Computed properties of Ti2Ni2InBi (I-42d)

This crystal was derived from Ti2Ni2InSb (I-42d) by replacing Sb by Bi.

Structure relaxed by HSE06 in our DFT code. Also run on that structure: G0W0@r2SCAN (VASP). Relaxed separately: r2SCAN (our DFT code) and PBEsol+U (VASP; U = 5.3 eV on Ni d).

Computing times, on virtual CPUs of a shared AMD EPYC server
Method | k-points | One run
HSE06 (our DFT code) | 4×4×4 | 1.8 min on 2 CPUs
r2SCAN (our DFT code) | 6×6×6 | 1.7 min on 1 CPU
PBEsol+U (VASP) | 6×6×6 | not given
r2SCAN+rVV10 (our DFT code) | 6×6×6 | 93 s on 2 CPUs
HISS (our DFT code) | 3×3×3 | 68 s on 2 CPUs
G0W0@r2SCAN (VASP) | 3×3×3 | not given
evGW0@r2SCAN (VASP) | 3×3×3 | not given
PBEsol+DMFT (w2dynamics) | 6×6×6 | not given
One run is the wall time to compute the 12-atom cell from scratch, at fixed geometry with those k-points, plus any analysis of its bands, orbitals and charges, which differs between methods. Semilocal runs correct the energies, forces and stresses of HSE06 (our DFT code) and HISS (our DFT code) for a coarse k-mesh, and a single run's time leaves them out. DMFT's k-points and times are for primitive cells, which can have fewer atoms, and one run covers its bands and all the iterations of its loop.

The G0W0@r2SCAN k-mesh misses a band edge, which was reached by a step of 0.16 eV along the r2SCAN bands. The properties listed below are for a state with no moment on Ni. Spin-orbit coupling is left out of the properties listed below, though the crystal holds Bi.

The crystal is tetragonal (I-42d). Its primitive cell in extended XYZ format, in Å:
12
Lattice="-2.9732 2.9732 5.9647 2.9732 -2.9732 5.9647 2.9732 2.9732 -5.9647" pbc="T T T"
Ti 0 2.973 5.891
Ti 0 2.973 0.074
Ti 0 0 9.021
Ti 0 0 2.908
Ni 1.487 1.485 4.474
Ni 4.458 1.487 1.491
Ni 1.487 1.488 -1.491
Ni -1.485 1.487 7.456
In 0 2.973 2.982
In 0 0 0
Bi 2.973 0 2.982
Bi 0 0 5.965

At 0 K, HSE06 finds no imaginary vibration at the zone centre.

Property | Method and value
Band gap (eV) | HSE06 gives 0.53, G0W0@r2SCAN gives 0.75, r2SCAN gives 0.47
Formation energy (eV/atom) | HSE06 gives −0.385, r2SCAN gives −0.378
Volume per atom (Å³) | HSE06 gives 17.58, r2SCAN gives 17.79, PBEsol+U gives 17.01
Harmonic-mean hole mass (m_e) | r2SCAN gives 0.85

In HSE06 the gap is direct. The self-consistent evGW0@r2SCAN in the program VASP gives a band gap of 0.77 eV. Dynamical mean-field theory (PBEsol+DMFT in w2dynamics; U = 8.5 eV and J = 0.93 eV on Ni d; U = 3.7 eV and J = 0.57 eV on Ti d) describes the paramagnet at 600 K. Such results depend on U and J, and a gap is typically 0.6 eV off. The paramagnet is an insulator, whose states are 70% Ti and Ni d just below the gap and 90% just above. It has a gap of about 0.3 eV and no large unscreened d moment.